HfCu3 (Pm-3m)

This crystal was modelled from CrIr3 (Pm-3m) by replacing Ir by Cu, then replacing Cr by Hf.

How was it computed?
We optimised the atoms and lattice with plane-wave PBEsol in Quantum ESPRESSO, keeping the symmetry. For comparison we relaxed it with the machine-learned potential PET-OMat-S, r2SCAN (VASP) and rMS-RPBEl (VASP).

Computing times, on virtual CPUs of a shared AMD EPYC server
Method | k-points | One run
PBEsol (Quantum ESPRESSO) | 11×11×11 | 53 s on 6 CPUs
r2SCAN (VASP) | 11×11×11 | not given
rMS-RPBEl (VASP) | 11×11×11 | not given
RPA@r2SCAN (VASP) | n/a | not given
PET-OMat-S | n/a | under 1 s on 1 CPU
One run is the wall time to compute the 4-atom cell from scratch, at fixed geometry with those k-points, plus any analysis of its bands, orbitals and charges, which differs between methods. The RPA's time for a cell covers about twenty starts of its program, on the primitive cell and several k-meshes, which count as one run.

A machine-learned potential finds that this structure, once disturbed, distorts and gains at least 147 meV per atom. rMS-RPBEl is a regularised meta-GGA “made simple”, meant for molecules on metals. The density of states is a broadened average over interpolated bands, and can be 20% or more from the value at the Fermi level itself.

Where are the atoms?
The crystal is cubic, Pm-3m (No. 221), with a = 3.841 Å. Its sites are Hf 1a (0, 0, 0); Cu 3c (0, 1/2, 1/2).

What does the calculation predict?
Property | PBEsol | PET-OMat-S | r2SCAN | rMS-RPBEl
Formation energy (eV/atom) | n/a | 0.100 | 0.119 | 0.098
Volume per atom (Å³) | 14.17 | 14.74 | 14.42 | 14.52
Bulk modulus (GPa) | n/a | 121 | n/a | n/a
Density of states within 0.4 eV of E_F (states/eV per atom) | 0.97 | n/a | 0.89 | 0.95

It has no band gap in PBEsol, and the states at the Fermi level are mainly Hf d and Cu d.

What is known of its stability?
At 0 K, PET-OMat-S finds it unstable, with imaginary vibration in a supercell of 32 atoms (down to 70i cm⁻¹). The RPA's numerical error is about 5 meV per atom in a crystal with a clear gap and 15 in one without, or at times three times that, so it doesn't resolve smaller differences. In RPA@r2SCAN (VASP), at the PBEsol geometry and so with some strain energy, this crystal's formation energy from the elements is 0.153 eV/atom.